Magnetic moments of NdCoHg4 (P21/m)

The starting structure is that of NdNiIn4 (Cmcm), with Ni replaced by Co, and In replaced by Hg.

Method
VASP relaxed the atoms and the lattice in PBE, with PBE PAW potentials (Co, Nd_3, Hg), a 520 eV cutoff, Gaussian smearing of 0.1 eV and 3×4×4 k-points along the computed cell's own vectors. The spins are collinear and spin–orbit coupling is left out, so no moment has an orbital part. An atom's moment is the part within a sphere round it, so the atoms' moments needn't add up to the cell's. In a test, such moments on V to Ni lay typically 0.2 to 0.4 μB from measured ordered moments. In a test, a search of spin orders like the one below ended with antiparallel spins for three in four known antiferromagnets, and with parallel ones for seven in eight ferromagnets.

Computing times, on virtual CPUs of a shared Intel Xeon server
Method | k-points | Work | Runs | Total CPU time
PBE (VASP) | 3×4×4 | 1 cell of 24 atoms, relaxed | 10 | 17 h
A total includes any relaxation, mostly from another method's geometry, and further runs for band edges, spin states, other properties or references, whose cells and meshes can differ.

The relaxed crystal lies within 0.1 Å of the higher symmetry Cmcm. In a test of crystals so near a higher symmetry, about one in twenty had stopped over 1 meV per atom short of its minimum. The 4f electrons of Nd are frozen in the core, as in Nd³⁺, so no computed moment includes theirs. By Hund's rules the free ion has 3.27 μB, from spin and orbit together, and a crystal's field can lower that. The PBE formation energy is against the pure elements, each relaxed by the same method, and has no fitted corrections. In a test on known compounds, such values lay typically 0.05 eV per atom from measured enthalpies, and over 0.18 in one case of ten. It doesn't show whether the crystal is stable against other compounds.

Structure
The crystal is monoclinic (P21/m). Its 24-atom cell in JSON:
{"lattice_angstrom": [[2.146, -8.1841, 0.0], [8.644, 0.0159, 0.0], [4.322, 0.0079, 7.7719]], "species": ["Co", "Co", "Co", "Co", "Nd", "Nd", "Nd", "Nd", "Hg", "Hg", "Hg", "Hg", "Hg", "Hg", "Hg", "Hg", "Hg", "Hg", "Hg", "Hg", "Hg", "Hg", "Hg", "Hg"], "fractional": [[0.4865, 0.0047, 0.75], [0.5135, 0.9953, 0.25], [0.4865, 0.5047, 0.75], [0.5135, 0.4953, 0.25], [0.7378, 0.6901, 0.75], [0.2622, 0.3099, 0.25], [0.7378, 0.1901, 0.75], [0.2622, 0.8099, 0.25], [0.0, 0.25, 0.0], [0.0, 0.0, 0.5], [0.1463, 0.0887, 0.75], [0.8537, 0.9113, 0.25], [0.3714, 0.6852, 0.9447], [0.6286, 0.3148, 0.0553], [0.3714, 0.8799, 0.5553], [0.6286, 0.1201, 0.4447], [0.0, 0.75, 0.0], [0.0, 0.5, 0.5], [0.1463, 0.5887, 0.75], [0.8537, 0.4113, 0.25], [0.3714, 0.1852, 0.9447], [0.6286, 0.8148, 0.0553], [0.3714, 0.3799, 0.5553], [0.6286, 0.6201, 0.4447]]}

Spin moments in μB, without the 4f electrons of Nd, in the same order of atoms:
PBE: 0.92 0.92 −0.92 −0.92 0.01 0.01 −0.01 −0.01 0.00 0.00 −0.01 −0.01 0.00 0.00 0.00 0.00 0.00 0.00 0.01 0.01 0.00 0.00 0.00 0.00

Results
Net spin moment of the 24-atom cell, without the 4f electrons of Nd: PBE gives 0.00 μB
Formation energy: PBE gives −0.071 eV/atom
Volume: PBE gives 22.92 Å³ per atom

In PBE the state given has antiparallel spins that cancel, and no gap or one of under 0.1 eV. Its spins started with sizes of 2.5 μB on Co. The cell was doubled to hold this order. The crystal was first relaxed from a start with parallel spins, and two other patterns of signs were then tried at that geometry. The lower lay 5 meV per atom of Co below the first state, so it was relaxed in its turn and is the one given. The first had parallel spins, with a net moment of 2.27 μB for this cell. So small a difference leaves the true order open. The relaxation kept the symmetry of the atoms and their starting spins. Any distortions of under 0.02 Å were then averaged out. The crystal started in the space group Cmcm and ended in P21/m. That change may belong to this one state at 0 K, and need not be seen in a sample.